Computed properties of Li2FeSiO4 (Amm2)

Li2FeSiO4 was modelled from Li2MnSiO4 (I-42m) by replacing Mn by Fe.

PBEsol: plane-wave DFT (VASP), gave the structure
PET-OMat-S: machine-learned potential, relaxed for itself
MS2: meta-GGA DFT (GPAW), at the PBEsol geometry

Computing times, on virtual CPUs of a shared server
Method | k-points | One run
PBEsol (VASP) | 5×7×7 | not given
MS2 (GPAW) | 5×7×7 | 14 min on 8 CPUs
PET-OMat-S | n/a | under 1 s on 1 CPU
One run is the wall time to compute the 16-atom cell from scratch, at fixed geometry with those k-points, plus any analysis of its bands, orbitals and charges, which differs between methods.

To within 0.02 Å, the relaxed crystal has the higher symmetry I-42m. In a test of crystals so near a higher symmetry, about one in twenty had stopped over 1 meV per atom short of its minimum. Bulk Li2FeSiO4 was computed with one antiparallel order, which can lower its symmetry. At its relaxed geometry under PBEsol, the parallel order ends within 15 meV per magnetic atom, so the true order is left open.

The crystal is orthorhombic, Amm2 (No. 38), with a = 6.178 Å, b = 6.173 Å, c = 8.584 Å. Its sites are Li 8f (1/4, 0.250, 0.250); O 4d (0, 0.218, 0.111), 4c (0.218, 0, 0.889), 4c (0.282, 0, 0.389), 4e (1/2, 0.282, 0.111); Si 2a (0, 0, 0.000), 2b (1/2, 0, 0.500); Fe 2a (0, 0, 0.499), 2b (1/2, 0, 0.999). Li has 4 O at 1.96 Å; Fe has 4 O at 1.98 to 1.99 Å; Si has 4 O at 1.65 Å.

At 0 K, PET-OMat-S finds no imaginary vibration in a supercell of 64 atoms.

Property | Method and value
Band gap (eV) | PBEsol gives 0.16, MS2 gives 1.30
Formation energy (eV/atom) | PBEsol gives −2.159
Volume per atom (Å³) | PBEsol gives 10.23, PET-OMat-S gives 10.68
Bulk modulus (GPa) | PET-OMat-S gives 45

The PBEsol gap is so narrow that the bands may be crossed or inverted.

A sample of this composition has been made, with a cell that fits Pnma (Hergett et al., 2019).